Relaxed structures: KSbI4

In KSbI4, every I atom was replaced by Cl or Br. Each began in the structure of KSbI4, and the atoms and the lattice relaxed within its symmetry.

KSbI4 (C2/m), relaxed in r2SCAN+D3(BJ) (VASP):
{"group": "C2/m", "cell": {"a": 13.846, "b": 4.446, "c": 8.618, "beta": 103.76}, "sites": [["I", "4i", 0.1278, 0, 0.4047], ["I", "4i", 0.1367, 0.5, 0.8293], ["K", "2a", 0, 0, 0], ["Sb", "2d", 0, 0.5, 0.5]]}

KSbI4 (C2/m), relaxed in HSE06+D3(BJ) (VASP):
{"group": "C2/m", "cell": {"a": 13.469, "b": 4.342, "c": 8.489, "beta": 104.03}, "sites": [["I", "4i", 0.13, 0, 0.4026], ["I", "4i", 0.1415, 0.5, 0.83], ["K", "2a", 0, 0, 0], ["Sb", "2d", 0, 0.5, 0.5]]}

KSbI4 (C2/m), relaxed in PBEsol+D3 (SIESTA):
{"group": "C2/m", "cell": {"a": 13.23, "b": 4.315, "c": 8.422, "beta": 104.69}, "sites": [["I", "4i", 0.1345, 0, 0.4014], ["I", "4i", 0.148, 0.5, 0.8359], ["K", "2a", 0, 0, 0], ["Sb", "2d", 0, 0.5, 0.5]]}

KSbCl4 (C2/m), unstable to distortion according to a learned potential, relaxed in rev-vdW-DF2 (VASP):
{"group": "C2/m", "cell": {"a": 11.275, "b": 4.146, "c": 7.927, "beta": 106.08}, "sites": [["Cl", "4i", 0.1289, 0, 0.4113], ["Cl", "4i", 0.1367, 0.5, 0.8273], ["K", "2a", 0, 0, 0], ["Sb", "2d", 0, 0.5, 0.5]]}

KSbCl4 (C2/m), unstable to distortion according to a learned potential, relaxed in HSE06+D3(BJ) (VASP):
{"group": "C2/m", "cell": {"a": 11.056, "b": 4.108, "c": 7.918, "beta": 106.63}, "sites": [["Cl", "4i", 0.1278, 0, 0.412], ["Cl", "4i", 0.1381, 0.5, 0.8257], ["K", "2a", 0, 0, 0], ["Sb", "2d", 0, 0.5, 0.5]]}

KSbCl4 (C2/m), unstable to distortion according to a learned potential, relaxed in PBEsol+D3 (SIESTA) (doubtful: it relaxed to a cell whose proportions differ from the given one's by over 8%):
{"group": "C2/m", "cell": {"a": 10.357, "b": 4.21, "c": 7.946, "beta": 108.31}, "sites": [["Cl", "4i", 0.133, 0, 0.4141], ["Cl", "4i", 0.1473, 0.5, 0.8349], ["K", "2a", 0, 0, 0], ["Sb", "2d", 0, 0.5, 0.5]]}

KSbBr4 (C2/m), unstable to distortion according to a learned potential, relaxed in rev-vdW-DF2 (VASP):
{"group": "C2/m", "cell": {"a": 12.45, "b": 4.244, "c": 8.166, "beta": 104.68}, "sites": [["Br", "4i", 0.13, 0, 0.4074], ["Br", "4i", 0.1372, 0.5, 0.8286], ["K", "2a", 0, 0, 0], ["Sb", "2d", 0, 0.5, 0.5]]}

KSbBr4 (C2/m), unstable to distortion according to a learned potential, relaxed in HSE06+D3(BJ) (VASP):
{"group": "C2/m", "cell": {"a": 12.217, "b": 4.176, "c": 8.12, "beta": 105.09}, "sites": [["Br", "4i", 0.1292, 0, 0.4074], ["Br", "4i", 0.1387, 0.5, 0.827], ["K", "2a", 0, 0, 0], ["Sb", "2d", 0, 0.5, 0.5]]}

KSbBr4 (C2/m), unstable to distortion according to a learned potential, relaxed in PBEsol+D3 (SIESTA):
{"group": "C2/m", "cell": {"a": 11.741, "b": 4.184, "c": 8.116, "beta": 106.6}, "sites": [["Br", "4i", 0.1345, 0, 0.4083], ["Br", "4i", 0.1488, 0.5, 0.8341], ["K", "2a", 0, 0, 0], ["Sb", "2d", 0, 0.5, 0.5]]}
